Crystal record: RbNa5H6 (P-62m)

RbNa5H6 was derived from CsH (P63/mmc) by replacing Cs by Na, then replacing 16.7% of the Na by Rb in an ordered pattern.

Structure relaxed by r2SCAN in our DFT code. Also run on that structure: the hybrid HSE06 (VASP) and RPA@r2SCAN (VASP). Relaxed separately: PBEsol (our DFT code).

Computing times, on virtual CPUs of a shared AMD EPYC server
Method | k-points | One run
r2SCAN (our DFT code) | 6×6×5 | 26 s on 1 CPU
PBEsol (our DFT code) | 6×6×5 | 23 s on 1 CPU
RS-DDH (VASP) | 3×3×3 | not given
HSE06 (VASP) | 3×3×3 | not given
RPA@r2SCAN (VASP) | n/a | not given
One run is the wall time to compute the 12-atom cell from scratch, at fixed geometry with those k-points, plus any analysis of its bands, orbitals and charges, which differs between methods. One run of RS-DDH (VASP) leaves out the run for its permittivity. The RPA's time for a cell covers about twenty starts of its program, on the primitive cell and several k-meshes, which count as one run.

A machine-learned potential finds that this structure, once disturbed, distorts and gains at least 43 meV per atom. The RPA's numerical error is about 5 meV per atom in a crystal with a clear gap and 15 in one without, or at times three times that, so it doesn't resolve smaller differences.

The crystal is hexagonal, P-62m (No. 189), with a = 6.061 Å, c = 6.112 Å. Its sites are H 6i (0, 0.6324, 0.256); Rb 1a (0, 0, 0); Na 2c (1/3, 2/3, 0), 3g (0, 0.3489, 1/2). Rb has 6 H at 2.72 Å; Na has 6 H at 2.27 to 2.64 Å.

At 0 K, r2SCAN finds it unstable, with imaginary vibration at the zone centre (down to 279i cm⁻¹).

Property | Method and value
Band gap (eV) | r2SCAN gives 2.79, HSE06 gives 3.27, PBEsol gives 2.13
Formation energy (eV/atom) | r2SCAN gives −0.189, PBEsol gives −0.128, RPA@r2SCAN gives −0.225
Volume per atom (Å³) | r2SCAN gives 16.20, PBEsol gives 15.98
Mean static permittivity | r2SCAN gives 24.9, PBEsol gives 26.9
Harmonic-mean electron mass (m_e) | r2SCAN gives 0.590, PBEsol gives 0.546
Mean electronic permittivity | r2SCAN gives 2.90, PBEsol gives 3.27

In r2SCAN the gap is direct in this ordered cell; the valence edge is mainly H s; the conduction edge is mainly Na s. The hybrid RS-DDH in the program VASP disagrees on the band gap, giving 4.54 eV. Local-orbital optB88-vdW in the program CP2K has no result, as it failed a test of convergence.